Relaxed structures: Pt3In

In Pt3In, one In atom in 8 was replaced by Fe or Au. All runs used one cell of 32 atoms, in which the atoms and the lattice relaxed.

Fe substituting for In in Pt3In (Pm-3m), 1 in 8, spin-polarized, relaxed in r2SCAN (our DFT code):
{"group": "Pm-3m", "cell": {"a": 7.999}, "sites": [["Fe", "1a", 0, 0, 0], ["In", "1b", 0.5, 0.5, 0.5], ["In", "3c", 0, 0.5, 0.5], ["In", "3d", 0, 0, 0.5], ["Pt", "12i", 0, 0.245, 0.245], ["Pt", "12j", 0.2489, 0.2489, 0.5]]}

Fe substituting for In in Pt3In (Pm-3m), 1 in 8, spin-polarized, relaxed in PBEsol (our DFT code):
{"group": "Pm-3m", "cell": {"a": 7.954}, "sites": [["Fe", "1a", 0, 0, 0], ["In", "1b", 0.5, 0.5, 0.5], ["In", "3c", 0, 0.5, 0.5], ["In", "3d", 0, 0, 0.5], ["Pt", "12i", 0, 0.2447, 0.2447], ["Pt", "12j", 0.2488, 0.2488, 0.5]]}

Fe substituting for In in Pt3In (Pm-3m), 1 in 8, spin-polarized, relaxed in vdW-DF2 (VASP):
{"group": "Pm-3m", "cell": {"a": 8.347}, "sites": [["Fe", "1a", 0, 0, 0], ["In", "1b", 0.5, 0.5, 0.5], ["In", "3c", 0, 0.5, 0.5], ["In", "3d", 0, 0, 0.5], ["Pt", "12i", 0, 0.2438, 0.2438], ["Pt", "12j", 0.2486, 0.2486, 0.5]]}

Fe substituting for In in Pt3In (Pm-3m), 1 in 8, spin-polarized, relaxed in r2SCAN+rVV10 (our DFT code):
{"group": "Pm-3m", "cell": {"a": 7.966}, "sites": [["Fe", "1a", 0, 0, 0], ["In", "1b", 0.5, 0.5, 0.5], ["In", "3c", 0, 0.5, 0.5], ["In", "3d", 0, 0, 0.5], ["Pt", "12i", 0, 0.2451, 0.2451], ["Pt", "12j", 0.2489, 0.2489, 0.5]]}

Fe substituting for In in Pt3In (Pm-3m), 1 in 8, spin-polarized, relaxed in HSE06 (our DFT code) (doubtful):
{"group": "Pm-3m", "cell": {"a": 7.988}, "sites": [["Fe", "1a", 0, 0, 0], ["In", "1b", 0.5, 0.5, 0.5], ["In", "3c", 0, 0.5, 0.5], ["In", "3d", 0, 0, 0.5], ["Pt", "12i", 0, 0.245, 0.245], ["Pt", "12j", 0.2488, 0.2488, 0.5]]}

Fe substituting for In in Pt3In (Pm-3m), 1 in 8, spin-polarized, relaxed in HISS (our DFT code) (doubtful):
{"group": "Pm-3m", "cell": {"a": 7.964}, "sites": [["Fe", "1a", 0, 0, 0], ["In", "1b", 0.5, 0.5, 0.5], ["In", "3c", 0, 0.5, 0.5], ["In", "3d", 0, 0, 0.5], ["Pt", "12i", 0, 0.2453, 0.2453], ["Pt", "12j", 0.2489, 0.2489, 0.5]]}

Au substituting for In in Pt3In (Pm-3m), 1 in 8, relaxed in r2SCAN (our DFT code):
{"group": "Pm-3m", "cell": {"a": 8.022}, "sites": [["Au", "1a", 0, 0, 0], ["In", "1b", 0.5, 0.5, 0.5], ["In", "3c", 0, 0.5, 0.5], ["In", "3d", 0, 0, 0.5], ["Pt", "12i", 0, 0.2503, 0.2503], ["Pt", "12j", 0.2501, 0.2501, 0.5]]}

Au substituting for In in Pt3In (Pm-3m), 1 in 8, relaxed in PBEsol (our DFT code):
{"group": "Pm-3m", "cell": {"a": 7.978}, "sites": [["Au", "1a", 0, 0, 0], ["In", "1b", 0.5, 0.5, 0.5], ["In", "3c", 0, 0.5, 0.5], ["In", "3d", 0, 0, 0.5], ["Pt", "12i", 0, 0.2499, 0.2499], ["Pt", "12j", 0.25, 0.25, 0.5]]}

Au substituting for In in Pt3In (Pm-3m), 1 in 8, relaxed in vdW-DF2 (VASP):
{"group": "Pm-3m", "cell": {"a": 8.378}, "sites": [["Au", "1a", 0, 0, 0], ["In", "1b", 0.5, 0.5, 0.5], ["In", "3c", 0, 0.5, 0.5], ["In", "3d", 0, 0, 0.5], ["Pt", "12i", 0, 0.2509, 0.2509], ["Pt", "12j", 0.2502, 0.2502, 0.5]]}

Au substituting for In in Pt3In (Pm-3m), 1 in 8, relaxed in r2SCAN+rVV10 (our DFT code):
{"group": "Pm-3m", "cell": {"a": 7.989}, "sites": [["Au", "1a", 0, 0, 0], ["In", "1b", 0.5, 0.5, 0.5], ["In", "3c", 0, 0.5, 0.5], ["In", "3d", 0, 0, 0.5], ["Pt", "12i", 0, 0.2503, 0.2503], ["Pt", "12j", 0.2501, 0.2501, 0.5]]}

Au substituting for In in Pt3In (Pm-3m), 1 in 8, relaxed in HSE06 (our DFT code):
{"group": "Pm-3m", "cell": {"a": 8.004}, "sites": [["Au", "1a", 0, 0, 0], ["In", "1b", 0.5, 0.5, 0.5], ["In", "3c", 0, 0.5, 0.5], ["In", "3d", 0, 0, 0.5], ["Pt", "12i", 0, 0.2505, 0.2505], ["Pt", "12j", 0.2501, 0.2501, 0.5]]}

Au substituting for In in Pt3In (Pm-3m), 1 in 8, relaxed in HISS (our DFT code):
{"group": "Pm-3m", "cell": {"a": 7.976}, "sites": [["Au", "1a", 0, 0, 0], ["In", "1b", 0.5, 0.5, 0.5], ["In", "3c", 0, 0.5, 0.5], ["In", "3d", 0, 0, 0.5], ["Pt", "12i", 0, 0.2508, 0.2508], ["Pt", "12j", 0.2502, 0.2502, 0.5]]}
